Relaxed structures: Sn2Si3Ge5

In Sn2Si3Ge5, one Si atom in 9 (site 1 of 2) was replaced by Al, Ga or Sb. All runs used one cell of 30 atoms, in which the atoms and the lattice relaxed.

Al substituting for Si (site 1 of 2) in Sn2Si3Ge5 (C2), 1 in 9, relaxed in PBEsol:
30
Lattice="-6.4593 0 -6.4676 6.4537 0 -6.4621 0.0028 -8.6224 6.4649" pbc="T T T"
Ge -0.519 -1.338 -10.903
Si -1.254 -0.021 -9.035
Ge 0.532 -4.224 -8.406
Ge -1.802 -1.417 -7.156
Si -0.003 -2.86 -6.465
Ge 1.796 -1.417 -5.774
Ge 1.809 -7.167 -5.684
Sn -2.578 -5.766 -5.173
Sn 3.904 -2.859 -5.137
Ge -0.538 -4.224 -4.524
Si 1.245 -5.73 -3.859
Si 1.248 -0.021 -3.895
Si -5.24 -2.895 -3.838
Ge -3.23 -7.434 -3.234
Ge 3.227 -4.525 -3.231
Ge -3.23 -1.702 -3.234
Si 5.209 -5.73 -2.603
Si -1.219 -2.895 -2.63
Ge 0.492 -7.066 -1.98
Ge 0.514 -1.338 -2.027
Sn 2.541 -8.602 -1.367
Sn -3.881 -5.766 -1.295
Sn 2.55 -2.859 -1.325
Ge 4.645 -7.167 -0.778
Ge -1.772 -4.29 -0.741
Si 0 -5.738 0
Al 0 -0.015 0
Ge 1.772 -4.29 0.741
Sn -2.541 -8.602 1.367
Ge -0.492 -7.066 1.98

Ga substituting for Si (site 1 of 2) in Sn2Si3Ge5 (C2), 1 in 9, relaxed in PBEsol:
30
Lattice="-6.4562 0 -6.4533 6.4568 0 -6.4538 -0.0003 -8.6168 6.4536" pbc="T T T"
Ge -0.514 -1.327 -10.906
Si -1.246 -0.018 -9.026
Ge 0.534 -4.215 -8.397
Ge -1.797 -1.419 -7.151
Si 0 -2.858 -6.454
Ge 1.797 -1.419 -5.756
Ge 1.798 -7.174 -5.688
Sn -2.572 -5.76 -5.159
Sn 3.907 -2.86 -5.127
Ge -0.533 -4.215 -4.51
Si 1.243 -5.733 -3.858
Si 1.247 -0.018 -3.881
Si -5.238 -2.885 -3.836
Ge -3.228 -7.428 -3.227
Ge 3.228 -4.533 -3.227
Ge -3.228 -1.698 -3.227
Si 5.214 -5.733 -2.596
Si -1.218 -2.885 -2.617
Ge 0.497 -7.062 -1.976
Ge 0.514 -1.327 -2.002
Sn 2.546 -8.598 -1.359
Sn -3.885 -5.76 -1.294
Sn 2.55 -2.86 -1.327
Ge 4.659 -7.174 -0.766
Ge -1.774 -4.289 -0.737
Si 0 -5.733 0
Ga 0 -0.015 0
Ge 1.774 -4.289 0.737
Sn -2.546 -8.598 1.359
Ge -0.497 -7.062 1.976

Sb substituting for Si (site 1 of 2) in Sn2Si3Ge5 (C2), 1 in 9, relaxed in PBEsol:
30
Lattice="-6.4963 0 -6.4795 6.5182 0 -6.5014 -0.0109 -8.7002 6.4904" pbc="T T T"
Ge -0.565 -1.451 -10.822
Ge 0.543 -4.241 -8.442
Sn 2.543 -0.022 -7.871
Ge -1.788 -1.438 -7.195
Sb 0.011 -8.695 -6.49
Si 0.011 -2.879 -6.49
Ge 1.809 -1.438 -5.785
Ge 1.974 -7.123 -5.688
Sn 3.901 -2.924 -5.176
Sn -2.595 -5.779 -5.127
Sn -2.521 -0.022 -5.11
Ge -0.521 -4.241 -4.539
Si 1.235 -5.769 -3.847
Si -5.244 -2.94 -3.845
Ge 3.259 -4.598 -3.251
Ge -3.248 -7.509 -3.24
Ge -3.248 -1.721 -3.24
Si 5.283 -5.769 -2.655
Si -1.252 -2.94 -2.634
Si -1.259 -8.682 -2.547
Ge 0.587 -1.451 -2.159
Ge 0.511 -7.125 -1.974
Sn -3.901 -5.779 -1.353
Sn 2.617 -2.924 -1.325
Ge 4.544 -7.123 -0.813
Ge -1.774 -4.339 -0.737
Si 0 -5.789 0
Ge 1.774 -4.339 0.737
Ge -0.511 -7.125 1.974
Si 1.259 -8.682 2.547
